Relaxed structures: Ga3AlN3As

One point defect at a time was put into Ga3AlN3As: N vacancy (site 4 of 6); Ga vacancy (site 1 of 6); As interstitial. The perfect cell has 32 atoms. Its lattice was held, and the atoms relaxed.

A neutral N vacancy (site 4 of 6) in Ga3AlN3As (Pm), 32-atom cell, relaxed in r2SCAN:
31
Lattice="0 -6.6946 0 8.0214 0 0.0801 -0.4151 -3.3473 8.0405" pbc="T T T"
As 6.82 -6.695 0.161
Ga 3.108 -5.061 0.485
Ga 3.108 -1.633 0.485
N 2.041 -6.695 0.818
N 2.11 -3.347 0.786
Ga 6.954 -4.975 1.733
Ga 6.954 -1.72 1.733
As 4.711 -5.141 2.312
As 4.711 -1.554 2.312
Al 1.283 -6.695 2.664
Al 1.377 -3.347 2.663
N 0.355 -4.97 2.914
N 0.355 -1.725 2.914
Ga 4.498 -3.347 3.763
Ga 4.376 -6.695 4.109
N 2.36 -6.695 4.211
N 2.571 -3.347 4.208
Ga 7.278 -8.213 4.794
Ga 7.278 -5.176 4.794
N 5.945 -3.347 5.064
Ga 2.293 -8.383 5.234
Ga 2.293 -5.007 5.234
N 0.632 -8.389 6.162
N 0.632 -5 6.162
Al 4.455 -6.695 6.532
Al 4.69 -3.347 6.55
N 3.616 -8.42 6.769
N 3.616 -4.97 6.769
Ga 0.511 -6.695 7.195
Ga 0.483 -3.347 7.202
As 6.339 -6.695 8.06

A neutral N vacancy (site 4 of 6) in Ga3AlN3As (Pm), 32-atom cell, relaxed in PBEsol:
31
Lattice="0 -6.6428 0 8.0425 0 0.0881 -0.4083 -3.3214 8.0641" pbc="T T T"
As 6.834 -6.643 0.161
Ga 3.114 -5.023 0.485
Ga 3.114 -1.62 0.485
N 2.037 -6.643 0.825
N 2.112 -3.321 0.79
Ga 6.988 -4.932 1.756
Ga 6.988 -1.711 1.756
As 4.729 -5.111 2.31
As 4.729 -1.532 2.31
Al 1.292 -6.643 2.677
Al 1.393 -3.321 2.674
N 0.357 -4.931 2.938
N 0.357 -1.711 2.938
Ga 4.518 -3.321 3.777
Ga 4.413 -6.643 4.134
N 2.385 -6.643 4.219
N 2.591 -3.321 4.219
Ga 7.279 -8.158 4.826
Ga 7.279 -5.127 4.826
N 5.971 -3.321 5.085
Ga 2.302 -8.315 5.249
Ga 2.302 -4.97 5.249
N 0.638 -8.323 6.175
N 0.638 -4.962 6.175
Al 4.473 -6.643 6.557
Al 4.701 -3.321 6.569
N 3.621 -8.355 6.792
N 3.621 -4.931 6.792
Ga 0.522 -6.643 7.215
Ga 0.492 -3.321 7.226
As 6.365 -6.643 8.079

A neutral Ga vacancy (site 1 of 6) in Ga3AlN3As (Pm), 32-atom cell, relaxed in r2SCAN:
31
Lattice="0 -6.6946 0 8.0214 0 0.0801 -0.4151 -3.3473 8.0405" pbc="T T T"
As 6.802 -6.591 0.308
As 6.802 -3.451 0.308
Ga 3.273 -1.674 0.504
As 3.396 -5.021 0.656
N 2.184 -6.595 0.807
N 2.184 -3.447 0.807
Ga 6.988 -1.674 1.757
Ga 6.643 -5.021 2.081
As 4.728 -1.674 2.418
Al 1.321 -6.656 2.8
Al 1.321 -3.386 2.8
N 0.354 -1.674 3.032
N 0.281 -5.021 3.115
Ga 4.57 -6.307 3.662
Ga 4.57 -3.735 3.662
N 2.608 -6.648 4.238
N 2.608 -3.394 4.238
Ga 7.157 -8.368 4.885
Ga 7.204 -5.021 4.992
N 6.008 -6.675 5.09
N 6.008 -3.367 5.09
Ga 2.379 -8.368 5.215
Ga 2.325 -5.021 5.315
N 0.65 -8.368 6.12
N 0.633 -5.021 6.277
Al 4.771 -6.68 6.569
Al 4.771 -3.362 6.569
N 3.75 -5.021 6.748
N 3.703 -8.368 6.75
Ga 0.497 -6.763 7.28
Ga 0.497 -3.279 7.28

A neutral Ga vacancy (site 1 of 6) in Ga3AlN3As (Pm), 32-atom cell, relaxed in PBEsol:
31
Lattice="0 -6.6428 0 8.0425 0 0.0881 -0.4083 -3.3214 8.0641" pbc="T T T"
As 6.819 -6.496 0.293
As 6.819 -3.469 0.293
Ga 3.277 -1.661 0.506
As 3.414 -4.982 0.684
N 2.186 -6.549 0.823
N 2.186 -3.416 0.823
Ga 7.021 -1.661 1.773
Ga 6.639 -4.982 2.18
As 4.748 -1.661 2.414
Al 1.341 -6.605 2.801
Al 1.341 -3.36 2.801
N 0.355 -1.661 3.043
N 0.302 -4.982 3.137
Ga 4.574 -6.255 3.677
Ga 4.574 -3.709 3.677
N 2.622 -6.605 4.254
N 2.622 -3.359 4.254
Ga 7.182 -8.303 4.903
Ga 7.229 -4.982 5.021
N 6.031 -6.625 5.104
N 6.031 -3.339 5.104
Ga 2.392 -8.303 5.238
Ga 2.332 -4.982 5.326
N 0.659 -8.303 6.136
N 0.643 -4.982 6.298
Al 4.774 -6.633 6.572
Al 4.774 -3.331 6.572
N 3.715 -8.303 6.768
N 3.754 -4.982 6.768
Ga 0.521 -6.71 7.301
Ga 0.521 -3.254 7.301

A neutral As interstitial in Ga3AlN3As (Pm), 32-atom cell, relaxed in r2SCAN:
33
Lattice="0 -6.6946 0 8.0214 0 0.0801 -0.4151 -3.3473 8.0405" pbc="T T T"
As 6.619 -0.169 0.078
Ga 3.01 -5.019 0.333
Ga 3.043 -1.665 0.292
N 2.068 -6.693 0.551
N 2.109 -3.321 0.583
Ga 6.922 -5.062 1.497
Ga 6.998 -1.782 1.85
As 4.599 -5.051 2.096
As 4.65 -1.731 2.127
Al 1.434 -6.637 2.42
N 0.62 -4.933 2.37
Al 1.495 -3.24 2.401
N 0.633 -1.572 2.558
As 7.292 -3.958 3.615
Ga 4.305 -6.736 3.654
Ga 4.255 -3.396 3.708
N 2.426 -6.687 4.124
N 2.383 -3.366 4.127
Ga 2.014 -8.375 5.05
N 5.629 -6.869 5.087
Ga 2.075 -5.042 5.11
Ga 6.721 -8.545 5.187
N 5.467 -3.341 5.193
Ga 6.714 -5.266 5.349
N 0.378 -8.412 6.08
N 0.466 -5.135 6.16
Al 4.363 -6.757 6.499
N 3.397 -8.375 6.603
N 3.473 -5.056 6.577
Al 4.314 -3.346 6.588
Ga 0.346 -3.421 7.148
Ga 0.376 -6.766 7.207
As 6.194 -6.621 8.063

A neutral As interstitial in Ga3AlN3As (Pm), 32-atom cell, relaxed in PBEsol:
33
Lattice="0 -6.6428 0 8.0425 0 0.0881 -0.4083 -3.3214 8.0641" pbc="T T T"
As 6.622 -0.234 0.079
Ga 3.026 -4.975 0.332
Ga 3.044 -1.647 0.289
N 2.063 -6.633 0.556
N 2.107 -3.294 0.584
Ga 7.005 -5.055 1.468
Ga 7.024 -1.81 1.932
As 4.669 -5.007 2.065
As 4.661 -1.724 2.124
Al 1.463 -6.574 2.434
N 0.615 -4.883 2.395
Al 1.528 -3.211 2.409
N 0.653 -1.556 2.597
As 7.287 -3.906 3.63
Ga 4.335 -6.667 3.668
Ga 4.276 -3.39 3.732
N 2.453 -6.628 4.134
N 2.4 -3.346 4.139
Ga 2.014 -8.307 5.057
N 5.652 -6.811 5.106
Ga 2.073 -5.002 5.128
Ga 6.762 -8.48 5.187
N 5.487 -3.34 5.23
Ga 6.701 -5.183 5.411
N 0.384 -8.34 6.105
N 0.463 -5.086 6.169
Al 4.368 -6.707 6.508
N 3.39 -8.31 6.612
N 3.467 -5.018 6.596
Al 4.314 -3.316 6.616
Ga 0.373 -6.707 7.231
Ga 0.346 -3.385 7.171
As 6.197 -6.554 8.093
